Computed properties of C6H5IN2 (P-1)

This crystal was modelled from C6H5ClN2 (P-1) by replacing Cl by I.

The geometry is from r2SCAN+D3(BJ) (our DFT code, 500 eV cutoff) under symmetry constraints. Single-point runs followed with the hybrid DD-RSH-CAM (VASP).

Computing times, on virtual CPUs of a shared AMD EPYC server
Method | k-points | One run
r2SCAN+D3(BJ) (our DFT code) | 4×3×3 | 77 s on 1 CPU
r2SCAN+D3(BJ) (VASP) | 4×3×3 | not given
DD-RSH-CAM (VASP) | 2×2×2 | not given
One run is the wall time to compute the 28-atom cell from scratch, at fixed geometry with those k-points, plus any analysis of its bands, orbitals and charges, which differs between methods. One run of DD-RSH-CAM (VASP) leaves out the run for its permittivity.

An atom moved by 0.9 Å as the cell relaxed, so its bonds may not be those that it was built with. The cell's proportions changed by 27% as it relaxed. Spin-orbit coupling is left out of the properties listed below, though the crystal holds I. The formation energy's elemental references include diamond-cubic C and the I2 molecule. DD-RSH-CAM is a range-separated dielectric-dependent hybrid on PBE, with full exact exchange at short range and a share 1/ε∞ at long range. Its range is here the published mean, and isn't fitted. By the cell's electronic permittivity in r2SCAN, 1/ε∞ is 28.7%.

Triclinic, P-1 (No. 2), with a = 6.091 Å, b = 7.406 Å, c = 9.187 Å, α = 70.5°, β = 72.0°, γ = 79.8°
H 2i (0.306, 0.326, 0.077), 2i (0.661, 0.153, 0.039), 2i (0.318, 0.364, 0.521), 2i (0.126, 0.446, 0.295), 2i (0.881, 0.066, 0.246)
C 2i (0.597, 0.197, 0.146), 2i (0.614, 0.212, 0.397), 2i (0.398, 0.319, 0.415), 2i (0.733, 0.170, 0.518), 2i (0.290, 0.361, 0.295), 2i (0.716, 0.150, 0.262)
N 2i (0.167, 0.864, 0.387), 2i (0.392, 0.300, 0.166)
I 2i (0.187, 0.295, 0.865)

Band gap (eV): r2SCAN+D3(BJ) gives 1.44, DD-RSH-CAM gives 3.43
Formation energy (eV/atom): r2SCAN+D3(BJ) gives −0.028
Volume per atom (Å³): r2SCAN+D3(BJ) gives 13.23

In r2SCAN+D3(BJ) the gap is indirect; the valence edge is mainly I p; the conduction edge is mainly C p and N p. The hybrid HSE06+D3 in the program VASP has no result, as its relaxation didn't settle in 28 steps.

At 0 K, rVV10 in our DFT code finds no imaginary vibration at the zone centre.